Tetragonal In3BSb4 from first principles

In3BSb4 was built from In3AlSb4 (P4/mmm; itself made from InSb by substitution) by replacing Al by B.

We optimised the atoms and lattice with plane-wave r2SCAN in VASP, keeping the symmetry. For comparison we relaxed it with PBEsol (VASP) and the machine-learned potential PET-MAD-S 1.6.

Computing times, on virtual CPUs of a shared Intel Xeon server
Method | k-points | One run
r2SCAN (VASP) | 9×9×3 | 6.5 min on 2 CPUs
PBEsol (VASP) | 9×9×3 | 3.3 min on 1 CPU
MS-B86bl (VASP) | 9×9×3 | 3.9 min on 4 CPUs
HSE06 (VASP) | 10×10×4 | 69 min on 16 CPUs
PET-MAD-S 1.6 | n/a | under 1 s on 1 CPU
One run is the wall time to compute the 8-atom cell from scratch, at fixed geometry with those k-points, plus any analysis of its bands, orbitals and charges, which differs between methods. HSE06 (VASP) takes its exact exchange from every second k-point along each axis.

A machine-learned potential finds that this structure, once disturbed, distorts and gains at least 126 meV per atom. In a related crystal, the density of states at E_F still moved on a denser k-mesh. The density of states is a broadened average over interpolated bands, and can be 20% or more from the value at the Fermi level itself.

The crystal is tetragonal (P4/mmm). Its primitive cell in fractional coordinates:
a, b, c = 4.216, 4.216, 11.833 Å; α, β, γ = 90°, 90°, 90°
B 0 0 0
In 0.5 0.5 0.2475
In 0 0 0.5
In 0.5 0.5 0.7525
Sb 0 0 0.1916
Sb 0.5 0.5 0.5
Sb 0 0 0.8084
Sb 0.5 0.5 0

At 0 K, PET-MAD-S 1.6 finds it unstable against strain. In r2SCAN it is unstable against its elements.

Property | Method and value
Formation energy (eV/atom) | r2SCAN gives 0.344, PBEsol gives 0.357, PET-MAD-S 1.6 gives 0.354
Volume per atom (Å³) | r2SCAN gives 26.30, PBEsol gives 25.50, PET-MAD-S 1.6 gives 26.00
Density of states at E_F (states/eV per atom) | r2SCAN gives 0.45, PBEsol gives 0.50

It has no band gap in r2SCAN, and the states at the Fermi level are mainly Sb p and In p. It has none in HSE06 either.